Relaxed structures: Ta2FeB2

In Ta2FeB2, one B atom in 12 was replaced by C, P or Ga. All runs used one cell of 30 atoms, in which the atoms and the lattice relaxed.

Ta2FeB2 (P4/mbm), spin-polarized, relaxed in r2SCAN:
{"group": "P4/mbm", "cell": {"a": 5.9, "c": 3.231}, "sites": [["B", "4h", 0.1079, 0.3921, 0.5], ["Fe", "2b", 0, 0, 0.5], ["Ta", "4g", 0.1817, 0.6817, 0]]}

Ta2FeB2 (P4/mbm), spin-polarized, relaxed in HSE06:
{"group": "P4/mbm", "cell": {"a": 5.936, "c": 3.22}, "sites": [["B", "4h", 0.1065, 0.3935, 0.5], ["Fe", "2b", 0, 0, 0.5], ["Ta", "4g", 0.1824, 0.6824, 0]]}

C substituting for B in Ta2FeB2 (P4/mbm), 1 in 12, spin-polarized, relaxed in r2SCAN:
{"group": "Amm2", "cell": {"a": 9.684, "b": 8.339, "c": 8.309}, "sites": [["B", "2a", 0, 0, 0.1044], ["B", "4c", 0.3331, 0, 0.8918], ["B", "4c", 0.3333, 0, 0.1079], ["B", "4d", 0, 0.108, 0.4999], ["B", "8f", 0.3325, 0.1079, 0.5008], ["C", "2a", 0, 0, 0.8986], ["Fe", "4d", 0, 0.247, 0.2481], ["Fe", "8f", 0.3325, 0.25, 0.2495], ["Ta", "2b", 0.5, 0, 0.3184], ["Ta", "2b", 0.5, 0, 0.6819], ["Ta", "4c", 0.1647, 0, 0.684], ["Ta", "4c", 0.1667, 0, 0.3177], ["Ta", "4e", 0.5, 0.182, 0.0001], ["Ta", "8f", 0.1662, 0.1815, 0.9991]]}

C substituting for B in Ta2FeB2 (P4/mbm), 1 in 12, spin-polarized, relaxed in PBEsol:
{"group": "Amm2", "cell": {"a": 9.747, "b": 8.225, "c": 8.197}, "sites": [["B", "2a", 0, 0, 0.1068], ["B", "4c", 0.333, 0, 0.8893], ["B", "4c", 0.3333, 0, 0.1103], ["B", "4d", 0, 0.1102, 0.4996], ["B", "8f", 0.3324, 0.1104, 0.5009], ["C", "2a", 0, 0, 0.8961], ["Fe", "4d", 0, 0.2477, 0.2484], ["Fe", "8f", 0.3324, 0.25, 0.2497], ["Ta", "2b", 0.5, 0, 0.3195], ["Ta", "2b", 0.5, 0, 0.6808], ["Ta", "4c", 0.1643, 0, 0.683], ["Ta", "4c", 0.1667, 0, 0.3187], ["Ta", "4e", 0.5, 0.181, 0], ["Ta", "8f", 0.1661, 0.1804, 0.9989]]}

C substituting for B in Ta2FeB2 (P4/mbm), 1 in 12, spin-polarized, relaxed in HSE06:
{"group": "Amm2", "cell": {"a": 9.656, "b": 8.378, "c": 8.356}, "sites": [["B", "2a", 0, 0, 0.1029], ["B", "4c", 0.3331, 0, 0.8929], ["B", "4c", 0.3333, 0, 0.1068], ["B", "4d", 0, 0.1068, 0.4999], ["B", "8f", 0.3324, 0.1067, 0.5007], ["C", "2a", 0, 0, 0.899], ["Fe", "4d", 0, 0.2473, 0.2484], ["Fe", "8f", 0.3326, 0.25, 0.7495], ["Ta", "2b", 0.5, 0, 0.318], ["Ta", "2b", 0.5, 0, 0.6823], ["Ta", "4c", 0.1647, 0, 0.6846], ["Ta", "4c", 0.1667, 0, 0.3173], ["Ta", "4e", 0.5, 0.1822, 0.0002], ["Ta", "8f", 0.1661, 0.1814, 0.9991]]}

P substituting for B in Ta2FeB2 (P4/mbm), 1 in 12, spin-polarized, relaxed in r2SCAN:
{"group": "Amm2", "cell": {"a": 9.831, "b": 8.338, "c": 8.38}, "sites": [["B", "2a", 0, 0, 0.1197], ["B", "4c", 0.3346, 0, 0.1089], ["B", "4c", 0.3349, 0, 0.8921], ["B", "4d", 0, 0.108, 0.4993], ["B", "8f", 0.336, 0.1083, 0.498], ["Fe", "4d", 0, 0.2469, 0.2482], ["Fe", "8f", 0.3357, 0.2499, 0.2511], ["P", "2a", 0, 0, 0.8817], ["Ta", "2b", 0.5, 0, 0.3181], ["Ta", "2b", 0.5, 0, 0.6818], ["Ta", "4c", 0.1688, 0, 0.3191], ["Ta", "4c", 0.1758, 0, 0.6759], ["Ta", "4e", 0.5, 0.1811, 0.0006], ["Ta", "8f", 0.1726, 0.185, 0.0036]]}

P substituting for B in Ta2FeB2 (P4/mbm), 1 in 12, spin-polarized, relaxed in PBEsol:
{"group": "Amm2", "cell": {"a": 9.897, "b": 8.227, "c": 8.267}, "sites": [["B", "2a", 0, 0, 0.1214], ["B", "4c", 0.3348, 0, 0.1114], ["B", "4c", 0.3352, 0, 0.8901], ["B", "4d", 0, 0.1107, 0.4999], ["B", "8f", 0.3364, 0.1107, 0.4976], ["Fe", "4d", 0, 0.2467, 0.2481], ["Fe", "8f", 0.3365, 0.2498, 0.2511], ["P", "2a", 0, 0, 0.8781], ["Ta", "2b", 0.5, 0, 0.3188], ["Ta", "2b", 0.5, 0, 0.6804], ["Ta", "4c", 0.1687, 0, 0.3201], ["Ta", "4c", 0.1776, 0, 0.6751], ["Ta", "4e", 0.5, 0.18, 0.0007], ["Ta", "8f", 0.1727, 0.1838, 0.0039]]}

P substituting for B in Ta2FeB2 (P4/mbm), 1 in 12, spin-polarized, relaxed in HSE06:
{"group": "Amm2", "cell": {"a": 9.8, "b": 8.395, "c": 8.419}, "sites": [["B", "2a", 0, 0, 0.1187], ["B", "4c", 0.3347, 0, 0.1078], ["B", "4c", 0.3348, 0, 0.8933], ["B", "4d", 0, 0.1069, 0.4993], ["B", "8f", 0.336, 0.1071, 0.4985], ["Fe", "4d", 0, 0.2467, 0.248], ["Fe", "8f", 0.3357, 0.2499, 0.251], ["P", "2a", 0, 0, 0.8832], ["Ta", "2b", 0.5, 0, 0.3176], ["Ta", "2b", 0.5, 0, 0.6821], ["Ta", "4c", 0.1694, 0, 0.3189], ["Ta", "4c", 0.1756, 0, 0.676], ["Ta", "4e", 0.5, 0.1817, 0.0003], ["Ta", "8f", 0.173, 0.1857, 0.0033]]}

Ga substituting for B in Ta2FeB2 (P4/mbm), 1 in 12, spin-polarized, relaxed in r2SCAN:
{"group": "Amm2", "cell": {"a": 9.8, "b": 8.402, "c": 8.45}, "sites": [["B", "2a", 0, 0, 0.1249], ["B", "4c", 0.3342, 0, 0.8926], ["B", "4c", 0.3346, 0, 0.1079], ["B", "4d", 0, 0.1078, 0.5012], ["B", "8f", 0.3374, 0.1074, 0.4973], ["Fe", "4d", 0, 0.2435, 0.2473], ["Fe", "8f", 0.3367, 0.2499, 0.2512], ["Ga", "2a", 0, 0, 0.8809], ["Ta", "2b", 0.5, 0, 0.3172], ["Ta", "2b", 0.5, 0, 0.6821], ["Ta", "4c", 0.1686, 0, 0.3192], ["Ta", "4c", 0.1773, 0, 0.6721], ["Ta", "4e", 0.5, 0.1809, 0.0003], ["Ta", "8f", 0.174, 0.1872, 0.0049]]}

Ga substituting for B in Ta2FeB2 (P4/mbm), 1 in 12, spin-polarized, relaxed in PBEsol:
{"group": "Amm2", "cell": {"a": 9.943, "b": 8.253, "c": 8.283}, "sites": [["B", "2a", 0, 0, 0.1277], ["B", "4c", 0.3353, 0, 0.111], ["B", "4c", 0.3353, 0, 0.8901], ["B", "4d", 0, 0.1134, 0.5019], ["B", "8f", 0.3381, 0.1103, 0.4965], ["Fe", "4d", 0, 0.2402, 0.2473], ["Fe", "8f", 0.3373, 0.2499, 0.2511], ["Ga", "2a", 0, 0, 0.876], ["Ta", "2b", 0.5, 0, 0.318], ["Ta", "2b", 0.5, 0, 0.6808], ["Ta", "4c", 0.1694, 0, 0.3207], ["Ta", "4c", 0.1806, 0, 0.6715], ["Ta", "4e", 0.5, 0.1799, 0.0005], ["Ta", "8f", 0.1753, 0.1847, 0.0053]]}

Ga substituting for B in Ta2FeB2 (P4/mbm), 1 in 12, spin-polarized, relaxed in HSE06:
{"group": "Amm2", "cell": {"a": 9.771, "b": 8.461, "c": 8.497}, "sites": [["B", "2a", 0, 0, 0.1248], ["B", "4c", 0.3342, 0, 0.894], ["B", "4c", 0.3346, 0, 0.1065], ["B", "4d", 0, 0.1064, 0.5012], ["B", "8f", 0.3373, 0.1063, 0.4977], ["Fe", "4d", 0, 0.2443, 0.2476], ["Fe", "8f", 0.3364, 0.2499, 0.251], ["Ga", "2a", 0, 0, 0.8827], ["Ta", "2b", 0.5, 0, 0.3165], ["Ta", "2b", 0.5, 0, 0.6826], ["Ta", "4c", 0.1691, 0, 0.3188], ["Ta", "4c", 0.1768, 0, 0.6719], ["Ta", "4e", 0.5, 0.1815, 0], ["Ta", "8f", 0.1742, 0.1883, 0.0047]]}
